Relaxed structures: MoFe2B4

The outermost plane of Fe on both faces of a (001) film of MoFe2B4 was replaced by V, Co or Os. The film has 14 atoms in its cell. They relaxed, at the in-plane lattice that an earlier step gave it.

A (001) film of MoFe2B4, about 12 Å thick, spin-polarized, relaxed in PBEsol:
14
Lattice="3.0594 0 0 0 2.9601 0 0 0 23.8427" pbc="T T F"
Fe 1.53 1.48 6.526
B 0 0 6.842
B 0 1.48 7.86
Mo 1.53 0 8.806
B 0 1.48 9.725
B 0 0 10.71
Fe 1.53 1.48 11.096
Fe 0 0 12.746
B 1.53 1.48 13.133
B 1.53 0 14.117
Mo 0 1.48 15.037
B 1.53 0 15.982
B 1.53 1.48 17.001
Fe 0 0 17.317

A (001) film of MoFe2B4, about 12 Å thick, with V for the outermost Fe, spin-polarized, relaxed in PBEsol:
14
Lattice="3.0594 0 0 0 2.9601 0 0 0 23.7922" pbc="T T F"
V 1.53 1.48 6.322
B 0 0 6.863
B 0 1.48 7.829
Mo 1.53 0 8.76
B 0 1.48 9.698
B 0 0 10.682
Fe 1.53 1.48 11.079
Fe 0 0 12.713
B 1.53 1.48 13.11
B 1.53 0 14.094
Mo 0 1.48 15.032
B 1.53 0 15.963
B 1.53 1.48 16.929
V 0 0 17.47

A (001) film of MoFe2B4, about 12 Å thick, with Co for the outermost Fe, spin-polarized, relaxed in PBEsol:
14
Lattice="3.0594 0 0 0 2.9601 0 0 0 23.7922" pbc="T T F"
Co 1.53 1.48 6.55
B 0 0 6.83
B 0 1.48 7.822
Mo 1.53 0 8.777
B 0 1.48 9.692
B 0 0 10.676
Fe 1.53 1.48 11.073
Fe 0 0 12.72
B 1.53 1.48 13.116
B 1.53 0 14.1
Mo 0 1.48 15.015
B 1.53 0 15.97
B 1.53 1.48 16.963
Co 0 0 17.242

A (001) film of MoFe2B4, about 12 Å thick, with Os for the outermost Fe, spin-polarized, relaxed in PBEsol:
14
Lattice="3.0594 0 0 0 2.9601 0 0 0 23.7922" pbc="T T F"
Os 1.53 1.48 6.326
B 0 0 6.739
B 0 1.48 7.87
Mo 1.53 0 8.793
B 0 1.48 9.712
B 0 0 10.69
Fe 1.53 1.48 11.06
Fe 0 0 12.733
B 1.53 1.48 13.102
B 1.53 0 14.08
Mo 0 1.48 14.999
B 1.53 0 15.923
B 1.53 1.48 17.054
Os 0 0 17.466
